Relaxed structures: Bi2OS2

Biaxial strain was applied to Bi2OS2 in the (110) plane. Positive strain is tensile. The atoms and the rest of the lattice relaxed, so that the only stress is the imposed one.

Bi2OS2 (P4/nmm), relaxed in LDA (SIESTA):
{"group": "P4/nmm", "origin": 2, "cell": {"a": 3.941, "c": 13.629}, "sites": [["Bi", "2c", 0.25, 0.25, 0.3704], ["Bi", "2c", 0.25, 0.25, 0.9066], ["O", "2a", 0.25, 0.75, 0], ["S", "2c", 0.25, 0.25, 0.1843], ["S", "2c", 0.25, 0.25, 0.602]]}

Bi2OS2 (P4/nmm), -3% biaxial strain in the (110) plane, relaxed in HSE06+D3 (VASP):
{"group": "Cmme", "cell": {"a": 5.387, "b": 5.614, "c": 13.549}, "sites": [["Bi", "4g", 0, 0.25, 0.0921], ["Bi", "4g", 0, 0.25, 0.6301], ["O", "4a", 0.25, 0, 0], ["S", "4g", 0, 0.25, 0.3923], ["S", "4g", 0, 0.25, 0.8122]]}

Bi2OS2 (P4/nmm), -3% biaxial strain in the (110) plane, relaxed in rVV10 (our DFT code):
{"group": "Cmme", "cell": {"a": 5.5, "b": 5.744, "c": 13.733}, "sites": [["Bi", "4g", 0, 0.25, 0.0929], ["Bi", "4g", 0, 0.25, 0.629], ["O", "4a", 0.25, 0, 0], ["S", "4g", 0, 0.25, 0.3938], ["S", "4g", 0, 0.25, 0.8124]]}

Bi2OS2 (P4/nmm), -3% biaxial strain in the (110) plane, relaxed in r2SCAN+D3(BJ) (our DFT code):
{"group": "Cmme", "cell": {"a": 5.411, "b": 5.642, "c": 13.496}, "sites": [["Bi", "4g", 0, 0.25, 0.0926], ["Bi", "4g", 0, 0.25, 0.6292], ["O", "4a", 0.25, 0, 0], ["S", "4g", 0, 0.25, 0.3913], ["S", "4g", 0, 0.25, 0.8127]]}

Bi2OS2 (P4/nmm), -1.5% biaxial strain in the (110) plane, relaxed in HSE06+D3 (VASP):
{"group": "Cmme", "cell": {"a": 5.471, "b": 5.583, "c": 13.759}, "sites": [["Bi", "4g", 0, 0.25, 0.0908], ["Bi", "4g", 0, 0.25, 0.632], ["O", "4a", 0.25, 0, 0], ["S", "4g", 0, 0.25, 0.3928], ["S", "4g", 0, 0.25, 0.8122]]}

Bi2OS2 (P4/nmm), -1.5% biaxial strain in the (110) plane, relaxed in rVV10 (our DFT code):
{"group": "Cmme", "cell": {"a": 5.585, "b": 5.706, "c": 13.945}, "sites": [["Bi", "4g", 0, 0.25, 0.0916], ["Bi", "4g", 0, 0.25, 0.6307], ["O", "4a", 0.25, 0, 0], ["S", "4g", 0, 0.25, 0.3952], ["S", "4g", 0, 0.25, 0.8123]]}

Bi2OS2 (P4/nmm), -1.5% biaxial strain in the (110) plane, relaxed in r2SCAN+D3(BJ) (our DFT code):
{"group": "Cmme", "cell": {"a": 5.495, "b": 5.61, "c": 13.705}, "sites": [["Bi", "4g", 0, 0.25, 0.0913], ["Bi", "4g", 0, 0.25, 0.6311], ["O", "4a", 0.25, 0, 0], ["S", "4g", 0, 0.25, 0.3924], ["S", "4g", 0, 0.25, 0.8127]]}

Bi2OS2 (P4/nmm), +1.5% biaxial strain in the (110) plane, relaxed in HSE06+D3 (VASP):
{"group": "Cmme", "cell": {"a": 5.527, "b": 5.637, "c": 14.178}, "sites": [["Bi", "4g", 0, 0.25, 0.3632], ["Bi", "4g", 0, 0.25, 0.9121], ["O", "4a", 0.25, 0, 0], ["S", "4g", 0, 0.25, 0.1869], ["S", "4g", 0, 0.25, 0.6087]]}

Bi2OS2 (P4/nmm), +1.5% biaxial strain in the (110) plane, relaxed in rVV10 (our DFT code):
{"group": "Cmme", "cell": {"a": 5.635, "b": 5.755, "c": 14.37}, "sites": [["Bi", "4g", 0, 0.25, 0.3655], ["Bi", "4g", 0, 0.25, 0.9111], ["O", "4a", 0.25, 0, 0], ["S", "4g", 0, 0.25, 0.1876], ["S", "4g", 0, 0.25, 0.6035]]}

Bi2OS2 (P4/nmm), +1.5% biaxial strain in the (110) plane, relaxed in r2SCAN+D3(BJ) (our DFT code):
{"group": "Cmme", "cell": {"a": 5.55, "b": 5.662, "c": 14.122}, "sites": [["Bi", "4g", 0, 0.25, 0.3645], ["Bi", "4g", 0, 0.25, 0.9116], ["O", "4a", 0.25, 0, 0], ["S", "4g", 0, 0.25, 0.1868], ["S", "4g", 0, 0.25, 0.6074]]}

Bi2OS2 (P4/nmm), +3% biaxial strain in the (110) plane, relaxed in HSE06+D3 (VASP):
{"group": "Cmme", "cell": {"a": 5.504, "b": 5.721, "c": 14.387}, "sites": [["Bi", "4g", 0, 0.25, 0.3594], ["Bi", "4g", 0, 0.25, 0.9136], ["O", "4a", 0.25, 0, 0], ["S", "4g", 0, 0.25, 0.1855], ["S", "4g", 0, 0.25, 0.6117]]}

Bi2OS2 (P4/nmm), +3% biaxial strain in the (110) plane, relaxed in rVV10 (our DFT code):
{"group": "Cmme", "cell": {"a": 5.603, "b": 5.84, "c": 14.582}, "sites": [["Bi", "4g", 0, 0.25, 0.3631], ["Bi", "4g", 0, 0.25, 0.9125], ["O", "4a", 0.25, 0, 0], ["S", "4g", 0, 0.25, 0.1872], ["S", "4g", 0, 0.25, 0.604]]}

Bi2OS2 (P4/nmm), +3% biaxial strain in the (110) plane, relaxed in r2SCAN+D3(BJ) (our DFT code):
{"group": "Cmme", "cell": {"a": 5.523, "b": 5.746, "c": 14.331}, "sites": [["Bi", "4g", 0, 0.25, 0.3616], ["Bi", "4g", 0, 0.25, 0.9131], ["O", "4a", 0.25, 0, 0], ["S", "4g", 0, 0.25, 0.186], ["S", "4g", 0, 0.25, 0.6088]]}

Bi2OS2 (P4/nmm), +3% biaxial strain in the (110) plane, relaxed in LDA (SIESTA):
{"group": "Cmme", "cell": {"a": 5.506, "b": 5.74, "c": 14.041}, "sites": [["Bi", "4g", 0, 0.25, 0.3673], ["Bi", "4g", 0, 0.25, 0.9096], ["O", "4a", 0.25, 0, 0], ["S", "4g", 0, 0.25, 0.1847], ["S", "4g", 0, 0.25, 0.5978]]}

Bi2OS2 (P4/nmm), +3% biaxial strain in the (110) plane, other dimensions held, relaxed in HSE06+D3 (VASP):
{"group": "Cmme", "cell": {"a": 5.554, "b": 5.721, "c": 14.387}, "sites": [["Bi", "4g", 0, 0.25, 0.3587], ["Bi", "4g", 0, 0.25, 0.914], ["O", "4a", 0.25, 0, 0], ["S", "4g", 0, 0.25, 0.1848], ["S", "4g", 0, 0.25, 0.6133]]}

Bi2OS2 (P4/nmm), +3% biaxial strain in the (110) plane, other dimensions held, relaxed in rVV10 (our DFT code):
{"group": "Cmme", "cell": {"a": 5.67, "b": 5.84, "c": 14.582}, "sites": [["Bi", "4g", 0, 0.25, 0.3628], ["Bi", "4g", 0, 0.25, 0.9129], ["O", "4a", 0.25, 0, 0], ["S", "4g", 0, 0.25, 0.1867], ["S", "4g", 0, 0.25, 0.6054]]}

Bi2OS2 (P4/nmm), +3% biaxial strain in the (110) plane, other dimensions held, relaxed in r2SCAN+D3(BJ) (our DFT code):
{"group": "Cmme", "cell": {"a": 5.579, "b": 5.746, "c": 14.331}, "sites": [["Bi", "4g", 0, 0.25, 0.361], ["Bi", "4g", 0, 0.25, 0.9134], ["O", "4a", 0.25, 0, 0], ["S", "4g", 0, 0.25, 0.1854], ["S", "4g", 0, 0.25, 0.6105]]}
